Relaxed structures: In3B3N4As2

In In3B3N4As2, every As atom was replaced by P or Sb. Each began in the structure of In3B3N4As2, and the atoms and the lattice relaxed within its symmetry.

In3B3N4As2 (Amm2), unstable to distortion according to a learned potential, relaxed in r2SCAN+D3(BJ) (VASP):
{"group": "Amm2", "cell": {"a": 5.617, "b": 2.855, "c": 24.707}, "sites": [["As", "2a", 0, 0, 0.68], ["As", "2b", 0.5, 0, 0.671], ["B", "2a", 0, 0, 0.9644], ["B", "2b", 0.5, 0, 0.2292], ["B", "2b", 0.5, 0, 0.8159], ["In", "2a", 0, 0, 0.346], ["In", "2a", 0, 0, 0.5775], ["In", "2b", 0.5, 0, 0.437], ["N", "2a", 0, 0, 0.021], ["N", "2a", 0, 0, 0.436], ["N", "2b", 0.5, 0, 0.2846], ["N", "2b", 0.5, 0, 0.8707]]}

In3B3N4As2 (Amm2), unstable to distortion according to a learned potential, relaxed in rev-vdW-DF2 (VASP):
{"group": "Amm2", "cell": {"a": 5.653, "b": 2.873, "c": 24.694}, "sites": [["As", "2a", 0, 0, 0.6825], ["As", "2b", 0.5, 0, 0.6693], ["B", "2a", 0, 0, 0.9645], ["B", "2b", 0.5, 0, 0.2281], ["B", "2b", 0.5, 0, 0.8151], ["In", "2a", 0, 0, 0.3454], ["In", "2a", 0, 0, 0.5788], ["In", "2b", 0.5, 0, 0.4375], ["N", "2a", 0, 0, 0.0216], ["N", "2a", 0, 0, 0.4365], ["N", "2b", 0.5, 0, 0.2838], ["N", "2b", 0.5, 0, 0.8702]]}

In3B3N4P2 (Amm2), unstable to distortion according to a learned potential, relaxed in rev-vdW-DF2 (VASP):
{"group": "Amm2", "cell": {"a": 5.329, "b": 2.862, "c": 24.532}, "sites": [["B", "2a", 0, 0, 0.9671], ["B", "2b", 0.5, 0, 0.224], ["B", "2b", 0.5, 0, 0.8118], ["In", "2a", 0, 0, 0.3449], ["In", "2a", 0, 0, 0.5821], ["In", "2b", 0.5, 0, 0.4361], ["N", "2a", 0, 0, 0.0241], ["N", "2a", 0, 0, 0.4381], ["N", "2b", 0.5, 0, 0.2814], ["N", "2b", 0.5, 0, 0.8681], ["P", "2a", 0, 0, 0.6818], ["P", "2b", 0.5, 0, 0.6738]]}

In3B3N4Sb2 (Amm2), unstable to distortion according to a learned potential, relaxed in rev-vdW-DF2 (VASP):
{"group": "Amm2", "cell": {"a": 6.098, "b": 2.971, "c": 24.12}, "sites": [["B", "2a", 0, 0, 0.9624], ["B", "2b", 0.5, 0, 0.2287], ["B", "2b", 0.5, 0, 0.8176], ["In", "2a", 0, 0, 0.3431], ["In", "2a", 0, 0, 0.5774], ["In", "2b", 0.5, 0, 0.4387], ["N", "2a", 0, 0, 0.0207], ["N", "2a", 0, 0, 0.4345], ["N", "2b", 0.5, 0, 0.2855], ["N", "2b", 0.5, 0, 0.8737], ["Sb", "2a", 0, 0, 0.6927], ["Sb", "2b", 0.5, 0, 0.6583]]}

In3B3N4P2 (Amm2), held on the lattice of In3B3N4As2, relaxed in r2SCAN+D3(BJ) (VASP):
{"group": "Amm2", "cell": {"a": 5.617, "b": 2.855, "c": 24.701}, "sites": [["B", "2a", 0, 0, 0.9664], ["B", "2b", 0.5, 0, 0.226], ["B", "2b", 0.5, 0, 0.813], ["In", "2a", 0, 0, 0.347], ["In", "2a", 0, 0, 0.5802], ["In", "2b", 0.5, 0, 0.4342], ["N", "2a", 0, 0, 0.0231], ["N", "2a", 0, 0, 0.4376], ["N", "2b", 0.5, 0, 0.2826], ["N", "2b", 0.5, 0, 0.8687], ["P", "2a", 0, 0, 0.6788], ["P", "2b", 0.5, 0, 0.6758]]}

In3B3N4P2 (Amm2), held on the lattice of In3B3N4As2, relaxed in rev-vdW-DF2 (VASP):
{"group": "Amm2", "cell": {"a": 5.655, "b": 2.872, "c": 24.693}, "sites": [["B", "2a", 0, 0, 0.9663], ["B", "2b", 0.5, 0, 0.2252], ["B", "2b", 0.5, 0, 0.8123], ["In", "2a", 0, 0, 0.3463], ["In", "2a", 0, 0, 0.5811], ["In", "2b", 0.5, 0, 0.4359], ["N", "2a", 0, 0, 0.0233], ["N", "2a", 0, 0, 0.438], ["N", "2b", 0.5, 0, 0.2819], ["N", "2b", 0.5, 0, 0.8681], ["P", "2a", 0, 0, 0.6806], ["P", "2b", 0.5, 0, 0.6744]]}
